Relaxed structures: GaAs

Biaxial strain was applied to GaAs in the (110) plane. Positive strain is tensile. The atoms and the rest of the lattice relaxed, so that the only stress is the imposed one.

GaAs (F-43m), -2% biaxial strain in the (110) plane, relaxed in PBEsol (VASP):
{"group": "Imm2", "cell": {"a": 3.923, "b": 4.052, "c": 5.548}, "sites": [["As", "2b", 0, 0.5, 0.2475], ["Ga", "2a", 0, 0, 0.0025]]}
